Crystal record: CaLaAgCu (F-43m)

The starting structure is a calculated one from the Alexandria database (agm001340361).

How was it computed?
The geometry is from r2SCAN (our DFT code, 500 eV cutoff) under symmetry constraints. Values from PBEsol (our DFT code) follow a separate relaxation.

Computing times, on virtual CPUs of a shared AMD EPYC server
Method | k-points | One run
r2SCAN (our DFT code) | 9×9×9 | 29 s on 1 CPU
PBEsol (our DFT code) | 9×9×9 | 18 s on 1 CPU
MGGAC (VASP) | 9×9×9 | not given
r2SCAN+SOC (our DFT code) | 9×9×9 | 61 s on 1 CPU
HSE06 (our DFT code) | 7×7×7 | 44 s on 4 CPUs
HSEsol (our DFT code) | 7×7×7 | 35 s on 4 CPUs
One run is the wall time to compute the 4-atom cell from scratch, at fixed geometry with those k-points, plus any analysis of its bands, orbitals and charges, which differs between methods.

The plasma energy is the unscreened one, from the bands' slopes on the Fermi surface, which was sampled on a fine grid of its own, and not on the k-mesh. It is not the plasmon's energy, which is shifted by transitions between bands. Among metals that have been measured, Drude fits to optical data mostly come within 10% of such values for simple and noble metals. They are up to about 40% lower for transition metals and their compounds, and lower still for strongly correlated ones. The resistivity is only the part that phonons cause in a perfect, ordered crystal, by the Boltzmann equation with harmonic phonons and no thermal expansion. In tests, half of 74 compounds measured 1.1 to 2 times r2SCAN's value, or 1.2 to 2.1 times PBEsol's, in part from their defects. A quarter measured more, carbides often several times as much, and a few about a third less than was computed.

Where are the atoms?
{"space_group": "F-43m (No. 216)", "abc_angstrom": [7.349, 7.349, 7.349], "angles": [90, 90, 90], "sites": [["Ca", "4a", 0, 0, 0], ["Cu", "4c", 0.25, 0.25, 0.25], ["Ag", "4d", 0.25, 0.25, 0.75], ["La", "4b", 0, 0, 0.5]]}

What does the calculation predict?
Formation energy (eV/atom): r2SCAN gives −0.187, PBEsol gives −0.167
Volume per atom (Å³): r2SCAN gives 24.80, PBEsol gives 23.80
Resistivity from phonons at 300 K (mean over directions), in μΩ cm: r2SCAN gives 29.7, PBEsol gives 27.3
Drude plasma energy (mean over directions), in eV: r2SCAN gives 4.40, PBEsol gives 4.31

It has no band gap in r2SCAN. It has none in HSE06 or HSEsol either.

What is known of its stability?
At 0 K, r2SCAN finds no imaginary vibration in a supercell of 32 atoms.